SnGe7Si4 (Cm)

The starting structure is that of Ge (P6_3/mmc), with 1/3 of the Ge replaced by Si and 1/12 of the Ge replaced by Sn in one ordered arrangement.

Method
The DFT code relaxed the cell in PBEsol, with the DFT code's soft PAW datasets, plane waves to 420 eV, Gaussian smearing of 0.1 eV. That geometry also served for r2SCAN. A copy was also relaxed with the machine-learned potential MACE-MPA-0.

Computing times, on virtual CPUs of a shared Intel Xeon (Granite Rapids) server
Method | k-points | One run
PBEsol | 8×8×4 | 4.3 min on 2 CPUs
r2SCAN | 8×8×4 | 5.2 min on 2 CPUs
MACE-MPA-0 | n/a | under 1 s on 1 CPU
One run is the wall time to compute the 12-atom cell from scratch, at fixed geometry with those k-points, plus any analysis of its bands, orbitals and charges, which differs between methods.

Structure
data_SnGe7Si4
_symmetry_space_group_name_H-M 'Cm'
_symmetry_Int_Tables_number 8
_cell_length_a 14.866
_cell_length_b 3.984
_cell_length_c 9.537
_cell_angle_alpha 90
_cell_angle_beta 105.89
_cell_angle_gamma 90
loop_
_atom_site_label
_atom_site_fract_x
_atom_site_fract_y
_atom_site_fract_z
Si1 0.5375 0 0.1442
Si2 0.0795 0 0.5871
Si3 0.8569 0 0.795
Si4 0.742 0 0.9222
Ge1 0.256 0 0.0722
Ge2 0.4106 0 0.2589
Ge3 0.1317 0 0.2015
Ge4 0.2014 0 0.4638
Ge5 0.926 0 0.4156
Ge6 0.7981 0 0.5362
Ge7 0.5961 0 0.7349
Sn1 0.4642 0 0.8684

Properties
Method | Band gap (eV) | Formation energy (eV/atom) | Volume per atom (Å³) | Bulk modulus (GPa)
PBEsol | 0.00 | 0.054 | 22.64 | n/a
MACE-MPA-0 | n/a | 0.045 | 23.29 | 73
r2SCAN | 0.27 | n/a | n/a | n/a

It has no band gap in PBEsol.

Stability
At 0 K, MACE-MPA-0 finds no imaginary vibration in a supercell of 24 atoms. In PBEsol it is unstable against its elements.